Relaxed structures: La3Ir3Ga2

One point defect at a time was put into La3Ir3Ga2: La vacancy (8-fold site); Ir vacancy (8-fold site); Ga-on-Ir antisite (8-fold site). The perfect cell has 32 atoms. Its lattice was held, and the atoms relaxed.

La3Ir3Ga2 (P21/m), relaxed in r2SCAN:
{"group": "P2_1/m", "cell": {"a": 4.152, "b": 14.315, "c": 6.344, "beta": 109.1}, "sites": [["Ga", "4f", 0.2794, 0.5804, 0.5588], ["Ir", "2e", 0.1833, 0.75, 0.367], ["Ir", "4f", 0.1068, 0.0398, 0.2137], ["La", "2e", 0.1502, 0.25, 0.2999], ["La", "4f", 0.4214, 0.1117, 0.8425]]}

La3Ir3Ga2 (P21/m), relaxed in PBEsol:
{"group": "P2_1/m", "cell": {"a": 4.127, "b": 14.114, "c": 6.262, "beta": 109.24}, "sites": [["Ga", "4f", 0.2781, 0.5805, 0.5565], ["Ir", "2e", 0.1799, 0.75, 0.3604], ["Ir", "4f", 0.1057, 0.0406, 0.2113], ["La", "2e", 0.1493, 0.25, 0.298], ["La", "4f", 0.4225, 0.1128, 0.8448]]}

A neutral La vacancy (8-fold site) in La3Ir3Ga2 (P21/m), 32-atom cell, relaxed in r2SCAN:
{"group": "Cm", "cell": {"a": 8.303, "b": 28.631, "c": 6.344, "beta": 109.1}, "sites": [["Ga", "4b", 0.0154, 0.0839, 0.574], ["Ga", "4b", 0.0175, 0.419, 0.5547], ["Ga", "4b", 0.2323, 0.3352, 0.4373], ["Ga", "4b", 0.2378, 0.1628, 0.4389], ["Ir", "2a", 0.4559, 0, 0.3392], ["Ir", "2a", 0.4742, 0.5, 0.4137], ["Ir", "4b", 0.2813, 0.2487, 0.623], ["Ir", "4b", 0.3137, 0.3922, 0.7813], ["Ir", "4b", 0.3299, 0.1038, 0.7887], ["Ir", "4b", 0.4283, 0.1414, 0.2089], ["Ir", "4b", 0.4295, 0.3568, 0.2175], ["La", "2a", 0.3023, 0, 0.6976], ["La", "4b", 0.0844, 0.1799, 0.8436], ["La", "4b", 0.0887, 0.3202, 0.8455], ["La", "4b", 0.1504, 0.065, 0.148], ["La", "4b", 0.1741, 0.4344, 0.1636], ["La", "4b", 0.4505, 0.2502, 0.2995]]}

A neutral La vacancy (8-fold site) in La3Ir3Ga2 (P21/m), 32-atom cell, relaxed in PBEsol:
{"group": "Cm", "cell": {"a": 8.254, "b": 28.229, "c": 6.262, "beta": 109.24}, "sites": [["Ga", "4b", 0.0146, 0.0841, 0.5723], ["Ga", "4b", 0.0175, 0.4193, 0.5509], ["Ga", "4b", 0.2325, 0.3349, 0.4406], ["Ga", "4b", 0.2389, 0.163, 0.4417], ["Ir", "2a", 0.4507, 0, 0.3249], ["Ir", "2a", 0.4735, 0.5, 0.4056], ["Ir", "4b", 0.2835, 0.2489, 0.6319], ["Ir", "4b", 0.3142, 0.3923, 0.7857], ["Ir", "4b", 0.331, 0.1032, 0.7894], ["Ir", "4b", 0.4276, 0.1419, 0.2062], ["Ir", "4b", 0.429, 0.3561, 0.2171], ["La", "2a", 0.3035, 0, 0.7006], ["La", "4b", 0.0862, 0.1807, 0.8465], ["La", "4b", 0.0879, 0.3193, 0.8479], ["La", "4b", 0.1489, 0.065, 0.1455], ["La", "4b", 0.1744, 0.4346, 0.1601], ["La", "4b", 0.4499, 0.2504, 0.2982]]}

A neutral Ir vacancy (8-fold site) in La3Ir3Ga2 (P21/m), 32-atom cell, relaxed in r2SCAN:
{"group": "Cm", "cell": {"a": 8.303, "b": 28.631, "c": 6.344, "beta": 109.1}, "sites": [["Ga", "4b", 0.0127, 0.4106, 0.5547], ["Ga", "4b", 0.0168, 0.0836, 0.5638], ["Ga", "4b", 0.2319, 0.3346, 0.4429], ["Ga", "4b", 0.2399, 0.165, 0.4459], ["Ir", "2a", 0.4696, 0.5, 0.3739], ["Ir", "4b", 0.2841, 0.2498, 0.6363], ["Ir", "4b", 0.3199, 0.3972, 0.7871], ["Ir", "4b", 0.3248, 0.1032, 0.7905], ["Ir", "4b", 0.4265, 0.1434, 0.2068], ["Ir", "4b", 0.4307, 0.3541, 0.2223], ["La", "2a", 0.292, 0.5, 0.6967], ["La", "2a", 0.3018, 0, 0.6818], ["La", "4b", 0.0827, 0.1797, 0.8396], ["La", "4b", 0.0897, 0.3172, 0.8491], ["La", "4b", 0.1527, 0.0705, 0.1496], ["La", "4b", 0.1727, 0.4298, 0.1517], ["La", "4b", 0.4507, 0.2505, 0.3035]]}

A neutral Ir vacancy (8-fold site) in La3Ir3Ga2 (P21/m), 32-atom cell, relaxed in PBEsol:
{"group": "Cm", "cell": {"a": 8.254, "b": 28.229, "c": 6.262, "beta": 109.24}, "sites": [["Ga", "4b", 0.0136, 0.4118, 0.5544], ["Ga", "4b", 0.0148, 0.0841, 0.5588], ["Ga", "4b", 0.2338, 0.3347, 0.4457], ["Ga", "4b", 0.2392, 0.165, 0.447], ["Ir", "2a", 0.4655, 0.5, 0.3623], ["Ir", "4b", 0.2856, 0.2498, 0.6422], ["Ir", "4b", 0.3216, 0.3971, 0.7901], ["Ir", "4b", 0.3243, 0.1025, 0.7907], ["Ir", "4b", 0.4265, 0.1438, 0.2059], ["Ir", "4b", 0.429, 0.354, 0.2166], ["La", "2a", 0.2961, 0.5, 0.7018], ["La", "2a", 0.2992, 0, 0.6832], ["La", "4b", 0.0845, 0.1805, 0.8428], ["La", "4b", 0.0891, 0.3171, 0.8504], ["La", "4b", 0.1545, 0.0698, 0.1487], ["La", "4b", 0.1703, 0.4305, 0.1512], ["La", "4b", 0.4504, 0.2503, 0.3016]]}

A neutral Ga-on-Ir antisite (8-fold site) in La3Ir3Ga2 (P21/m), 32-atom cell, relaxed in r2SCAN:
32
Lattice="-2.0758 5.9949 0 8.3032 0 0 -4.1516 0 -14.3154" pbc="T T T"
Ir -0.04 1.231 -13.768
Ir -4.098 1.332 -13.69
Ga 2.038 2.565 -13.182
Ga -2.029 2.69 -13.19
La -4.293 5.039 -12.771
La 0.151 5.082 -12.769
La 0.002 1.687 -10.737
La 4.147 1.805 -10.737
Ir 2.052 3.666 -10.737
Ga -2.048 4.13 -10.737
La 4.01 5.039 -8.702
La 0.151 5.082 -8.704
Ga 2.038 2.565 -8.291
Ga -2.029 2.69 -8.283
Ir 4.206 1.332 -7.783
Ir -0.04 1.231 -7.705
Ir -2.066 4.755 -6.639
Ir 2.06 4.657 -6.496
Ga -0.043 3.318 -6.004
Ga 4.188 3.367 -5.981
La 6.187 0.932 -5.535
La 2.104 0.96 -5.546
Ir -0.005 2.183 -3.582
Ir 4.146 2.183 -3.576
La -2.08 4.203 -3.581
La 2.071 4.203 -3.576
La 2.036 0.932 -1.623
La 6.255 0.96 -1.611
Ga 4.109 3.318 -1.154
Ga 0.036 3.367 -1.176
Ir 6.211 4.657 -0.662
Ir 2.086 4.755 -0.519

A neutral Ga-on-Ir antisite (8-fold site) in La3Ir3Ga2 (P21/m), 32-atom cell, relaxed in PBEsol:
32
Lattice="-2.0635 5.912 0 8.254 0 0 -4.127 0 -14.1143" pbc="T T T"
Ir -0.035 1.217 -13.547
Ir -4.088 1.285 -13.514
Ga 2.036 2.566 -13.006
Ga -2.034 2.651 -12.984
La -4.255 4.991 -12.571
La 0.13 5.02 -12.576
La 0.028 1.652 -10.586
La 4.093 1.747 -10.586
Ir 2.047 3.684 -10.586
Ga -2.043 4.034 -10.586
La -4.255 4.991 -8.6
La 0.13 5.02 -8.596
Ga 2.036 2.566 -8.165
Ga -2.034 2.651 -8.187
Ir 4.166 1.285 -7.657
Ir -0.035 1.217 -7.625
Ir -2.053 4.695 -6.533
Ir 2.054 4.626 -6.409
Ga -0.031 3.267 -5.918
Ga 4.157 3.302 -5.901
La 2.081 0.929 -5.447
La 6.169 0.909 -5.446
Ir -0.001 2.122 -3.531
Ir 4.126 2.122 -3.526
La -2.064 4.157 -3.536
La 2.063 4.157 -3.521
La 2.042 0.909 -1.611
La 6.208 0.929 -1.61
Ga 0.03 3.302 -1.156
Ga 4.096 3.267 -1.139
Ir 6.181 4.626 -0.649
Ir 2.074 4.695 -0.525
